Computed properties of Ti5Pt4Au (P4/mmm)

The starting structure is a calculated one from the Alexandria database (agm006110637).

r2SCAN: meta-GGA DFT (our DFT code), gave the structure
HSE06: hybrid DFT (our DFT code), relaxed for itself
PBEsol: plane-wave DFT (our DFT code), relaxed for itself
PET-OMat-S: machine-learned potential, relaxed for itself

Computing times, on virtual CPUs of a shared AMD EPYC server
Method | k-points | One run
r2SCAN (our DFT code) | 11×11×2 | 59 s on 1 CPU
PBEsol (our DFT code) | 11×11×2 | 44 s on 1 CPU
r2SCAN+rVV10 (our DFT code) | 11×11×2 | 42 s on 1 CPU
HLE17 (VASP) | 11×11×2 | not given
HSE06 (our DFT code) | 10×10×2 | 54 s on 6 CPUs
HSE12s (our DFT code) | 10×10×2 | 1.9 min on 6 CPUs
PET-OMat-S | n/a | under 1 s on 1 CPU
PBEsol+DMFT (w2dynamics) | 12×12×2 | not given
One run is the wall time to compute the 10-atom cell from scratch, at fixed geometry with those k-points, plus any analysis of its bands, orbitals and charges, which differs between methods. DMFT's k-points and times are for primitive cells, which can have fewer atoms, and one run covers its bands and all the iterations of its loop.

HSE06 tends to make a metal's bands too wide and its moments too large, so a GGA is often nearer to measurement. The density of states is a broadened average over interpolated bands, and can be 20% or more from the value at the Fermi level itself.

The crystal is tetragonal (P4/mmm). Its primitive cell in extended XYZ format, in Å:
10
Lattice="2.8232 0 0 0 2.8232 0 0 0 19.485" pbc="T T T"
Ti 0 0 0
Ti 0 0 3.852
Ti 0 0 15.633
Ti 0 0 7.685
Ti 0 0 11.8
Pt 1.412 1.412 1.923
Pt 1.412 1.412 17.562
Pt 1.412 1.412 5.776
Pt 1.412 1.412 13.709
Au 1.412 1.412 9.743

At 0 K, PBEsol finds no imaginary vibration at the zone centre.

Formation energy (eV/atom): r2SCAN gives −0.851, HSE06 gives −0.849, PBEsol gives −0.826, PET-OMat-S gives −0.801
Volume per atom (Å³): r2SCAN gives 15.53, HSE06 gives 15.41, PBEsol gives 15.20, PET-OMat-S gives 15.80
Bulk modulus (GPa): r2SCAN gives 199, HSE06 gives 204, PBEsol gives 205, PET-OMat-S gives 172
Density of states at E_F (states/eV per atom): r2SCAN gives 1.08, HSE06 gives 0.79, PBEsol gives 1.09
Shear modulus (GPa): r2SCAN gives 78, PBEsol gives 85, PET-OMat-S gives 75
Debye temperature from elasticity (K): r2SCAN gives 327, PBEsol gives 340, PET-OMat-S gives 322
Highest phonon at Γ (cm⁻¹): HSE06 gives 297, PBEsol gives 292, PET-OMat-S gives 273

It has no band gap in r2SCAN, and the states at the Fermi level are mainly Ti d. It has none in HSE06 or HSE12s either. The force field EAM disagrees on the shear modulus, giving 32 GPa. Dynamical mean-field theory (PBEsol+DMFT in w2dynamics; U = 3.7 eV and J = 0.57 eV on Ti d) describes the paramagnet at 600 K. Such results depend on U and J. The paramagnet is a Fermi liquid. It has a mass enhancement of 1.3 and no large unscreened d moment.